Relaxed structures: MgTi4O8

Films of MgTi4O8 with (001) faces were cut to different thicknesses. Each has the bulk's composition, and bare surfaces. Indices refer to the conventional cell of the ordered crystal (F-43m). The in-plane lattice was held at the bulk's, and all atoms relaxed.

MgTi4O8 (F-43m), relaxed in r2SCAN:
{"group": "F-43m", "cell": {"a": 8.42}, "sites": [["Mg", "4a", 0, 0, 0], ["O", "16e", 0.1099, 0.1099, 0.6099], ["O", "16e", 0.1364, 0.1364, 0.1364], ["Ti", "16e", 0.1217, 0.1217, 0.3783]]}

MgTi4O8 (F-43m), relaxed in PBEsol:
{"group": "F-43m", "cell": {"a": 8.391}, "sites": [["Mg", "4a", 0, 0, 0], ["O", "16e", 0.1103, 0.1103, 0.6103], ["O", "16e", 0.1366, 0.1366, 0.1366], ["Ti", "16e", 0.1216, 0.1216, 0.3784]]}

The (001) surface of MgTi4O8 (F-43m), 4.2 Å film, relaxed in r2SCAN:
13
Lattice="5.9551 0 0 0 5.9551 0 0 0 15.2907" pbc="T T F"
O 2.978 1.288 6.581
O 2.978 4.667 6.581
O 0 1.276 6.665
O 0 4.679 6.665
Ti 1.566 0 6.787
Ti 4.389 0 6.787
Mg 2.978 2.978 7.645
Ti 0 1.566 8.503
Ti 0 4.389 8.503
O 1.276 0 8.626
O 4.679 0 8.626
O 1.288 2.978 8.71
O 4.667 2.978 8.71

The (001) surface of MgTi4O8 (F-43m), 4.2 Å film, relaxed in PBEsol:
13
Lattice="5.9331 0 0 0 5.9331 0 0 0 15.2907" pbc="T T F"
O 2.967 1.286 6.569
O 2.967 4.647 6.569
O 0 1.279 6.67
O 0 4.654 6.67
Ti 1.563 0 6.792
Ti 4.37 0 6.792
Mg 2.967 2.967 7.645
Ti 0 1.563 8.498
Ti 0 4.37 8.498
O 1.279 0 8.621
O 4.654 0 8.621
O 1.286 2.967 8.722
O 4.647 2.967 8.722

The (001) surface of MgTi4O8 (F-43m), 8.4 Å film, relaxed in r2SCAN:
26
Lattice="5.9551 0 0 0 5.9551 0 0 0 19.486" pbc="T T F"
O 2.978 1.276 6.558
O 2.978 4.679 6.558
O 0 1.272 6.712
O 0 4.683 6.712
Ti 1.536 0 6.793
Ti 4.42 0 6.793
Mg 2.978 2.978 7.55
O 1.318 0 8.621
O 4.637 0 8.621
Ti 0 1.497 8.66
Ti 0 4.458 8.66
O 1.359 2.978 8.771
O 4.596 2.978 8.771
O 0 1.619 10.715
O 0 4.336 10.715
Ti 1.48 2.978 10.826
Ti 4.475 2.978 10.826
O 2.978 1.659 10.865
O 2.978 4.296 10.865
Mg 0 0 11.936
Ti 2.978 1.442 12.693
Ti 2.978 4.513 12.693
O 1.706 2.978 12.774
O 4.249 2.978 12.774
O 1.701 0 12.928
O 4.254 0 12.928

The (001) surface of MgTi4O8 (F-43m), 8.4 Å film, relaxed in PBEsol:
26
Lattice="5.9331 0 0 0 5.9331 0 0 0 19.486" pbc="T T F"
O 2.967 1.271 6.552
O 2.967 4.662 6.552
O 0 1.273 6.727
O 0 4.66 6.727
Ti 1.53 0 6.809
Ti 4.403 0 6.809
Mg 2.967 2.967 7.548
O 1.322 0 8.629
O 4.611 0 8.629
Ti 0 1.494 8.666
Ti 0 4.44 8.666
O 1.356 2.967 8.776
O 4.577 2.967 8.776
O 0 1.61 10.71
O 0 4.323 10.71
Ti 1.473 2.967 10.82
Ti 4.46 2.967 10.82
O 2.967 1.645 10.858
O 2.967 4.288 10.858
Mg 0 0 11.938
Ti 2.967 1.437 12.677
Ti 2.967 4.496 12.677
O 1.694 2.967 12.759
O 4.239 2.967 12.759
O 1.696 0 12.934
O 4.237 0 12.934

The (001) surface of MgTi4O8 (F-43m), 12.6 Å film, relaxed in r2SCAN:
39
Lattice="5.9551 0 0 0 5.9551 0 0 0 23.6813" pbc="T T F"
O 2.978 1.274 6.554
O 2.978 4.681 6.554
O 0 1.27 6.704
O 0 4.685 6.704
Ti 1.533 0 6.789
Ti 4.422 0 6.789
Mg 2.978 2.978 7.535
O 1.313 0 8.622
O 4.642 0 8.622
Ti 0 1.497 8.655
Ti 0 4.458 8.655
O 1.366 2.978 8.765
O 4.589 2.978 8.765
O 0 1.634 10.698
O 0 4.321 10.698
Ti 1.532 2.978 10.809
Ti 4.423 2.978 10.809
O 2.978 1.666 10.921
O 2.978 4.289 10.921
Mg 0 0 11.841
O 1.666 2.978 12.76
O 4.289 2.978 12.76
Ti 2.978 1.532 12.872
Ti 2.978 4.423 12.872
O 1.634 0 12.984
O 4.321 0 12.984
O 2.978 1.366 14.916
O 2.978 4.589 14.916
Ti 1.497 0 15.026
Ti 4.458 0 15.026
O 0 1.313 15.059
O 0 4.642 15.059
Mg 2.978 2.978 16.146
Ti 0 1.533 16.893
Ti 0 4.422 16.893
O 1.27 0 16.978
O 4.685 0 16.978
O 1.274 2.978 17.128
O 4.681 2.978 17.128

The (001) surface of MgTi4O8 (F-43m), 12.6 Å film, relaxed in PBEsol:
39
Lattice="5.9331 0 0 0 5.9331 0 0 0 23.6813" pbc="T T F"
O 2.967 1.269 6.555
O 2.967 4.665 6.555
O 0 1.271 6.724
O 0 4.662 6.724
Ti 1.527 0 6.81
Ti 4.406 0 6.81
Mg 2.967 2.967 7.542
O 1.316 0 8.635
O 4.617 0 8.635
Ti 0 1.494 8.667
Ti 0 4.439 8.667
O 1.363 2.967 8.776
O 4.571 2.967 8.776
O 0 1.629 10.699
O 0 4.304 10.699
Ti 1.528 2.967 10.814
Ti 4.405 2.967 10.814
O 2.967 1.655 10.92
O 2.967 4.278 10.92
Mg 0 0 11.841
O 1.655 2.967 12.762
O 4.278 2.967 12.762
Ti 2.967 1.528 12.867
Ti 2.967 4.405 12.867
O 1.629 0 12.982
O 4.304 0 12.982
O 2.967 1.363 14.905
O 2.967 4.571 14.905
Ti 1.494 0 15.014
Ti 4.439 0 15.014
O 0 1.316 15.046
O 0 4.617 15.046
Mg 2.967 2.967 16.139
Ti 0 1.527 16.871
Ti 0 4.406 16.871
O 1.271 0 16.957
O 4.662 0 16.957
O 1.269 2.967 17.126
O 4.665 2.967 17.126
